Crystal record: RuRhNi3Al5 (P4mm)

This crystal was derived from RuPtNi3Al5 (P4mm; itself made from NiAl by substitution) by replacing Pt by Rh.

How was it computed?
We optimised the atoms and lattice with plane-wave r2SCAN in VASP, keeping the symmetry. For comparison we relaxed it with the machine-learned potential PET-OMat-S.

Computing times, on virtual CPUs of a shared AMD EPYC server
Method | k-points | One run
r2SCAN (VASP) | 10×10×2 | not given
r2SCAN (GPAW) | 10×10×2 | 4 min on 8 CPUs
MS1 (VASP) | 10×10×2 | not given
SCAN (VASP) | 10×10×2 | not given
PET-OMat-S | n/a | under 1 s on 1 CPU
PBEsol+DMFT (w2dynamics) | 12×12×2 | not given
One run is the wall time to compute the 10-atom cell from scratch, at fixed geometry with those k-points, plus any analysis of its bands, orbitals and charges, which differs between methods. DMFT's k-points and times are for primitive cells, which can have fewer atoms, and one run covers its bands and all the iterations of its loop.

The properties listed below are for a state with no moment on Ni. The density of states is a broadened average over interpolated bands, and can be 20% or more from the value at the Fermi level itself.

What does the calculation predict?
Property | Method and value
Formation energy (eV/atom) | r2SCAN gives −0.804, PET-OMat-S gives −0.746
Volume per atom (Å³) | r2SCAN gives 12.38, PET-OMat-S gives 12.67
Bulk modulus (GPa) | PET-OMat-S gives 170
Density of states at E_F (states/eV per atom) | r2SCAN gives 0.43

It has no band gap in r2SCAN. The hybrid HSE06 in the program VASP has no result, as it failed a test of convergence. RPA@r2SCAN in the program VASP has no result, as it didn't converge within the allowed steps. Dynamical mean-field theory (PBEsol+DMFT in w2dynamics; U = 8.5 eV and J = 0.93 eV on Ni d; U = 4.5 eV and J = 0.67 eV on Rh d; U = 4.7 eV and J = 0.62 eV on Ru d) describes the paramagnet at 600 K. Such results depend on U and J. The paramagnet is a Fermi liquid. It has a mass enhancement of 1.2 and no large unscreened d moment.

What is known of its stability?
At 0 K, PET-OMat-S finds no imaginary vibration in a supercell of 40 atoms.

Where are the atoms?
The crystal is tetragonal (P4mm). Its primitive cell in POSCAR format:
RuRhNi3Al5
1.0
2.9382 0 0
0 2.9382 0
0 0 14.3341
Al Ni Ru Rh
5 3 1 1
Direct
0.5 0.5 0.1087
0.5 0.5 0.3033
0.5 0.5 0.4974
0.5 0.5 0.694
0.5 0.5 0.8962
0 0 0.2066
0 0 0.4008
0 0 0.5932
0 0 0.7941
0 0 0.0057